Relaxed structures: RuO2

One point defect at a time was put into RuO2: Ru vacancy; C interstitial. The perfect cell has 24 atoms. Its lattice was held, and the atoms relaxed.

A neutral C interstitial in RuO2 (P42/mnm), 24-atom cell, relaxed in PBEsol (VASP):
25
Lattice="-4.4665 4.4665 0 -4.4665 -4.4665 0 4.4665 0 6.1874" pbc="T T T"
O -2.925 1.265 0.332
Ru -2.307 -2.263 1.547
Ru -6.205 -1.026 1.547
O -3.758 -1.024 1.547
O -1.04 0.771 1.547
O -5.282 0.989 1.547
C -2.237 1.47 1.547
O -3.637 3.69 1.547
O -2.925 1.265 2.762
O -3.144 -3.167 3.099
O -1.458 -1.398 3.095
Ru -0.063 -0.056 3.132
Ru -4.447 0.002 3.11
O -1.416 3.213 3.376
O -0.818 -3.555 4.628
Ru -2.243 -2.282 4.627
O -3.636 -0.909 4.642
O 0.831 -0.909 4.639
O -0.818 0.911 4.653
Ru -2.243 2.184 4.654
O -1.416 -1.254 5.906
Ru -0.063 4.411 6.149
O 3.008 -1.398 6.186
Ru 0.02 0.002 6.171
O -3.144 1.299 6.182
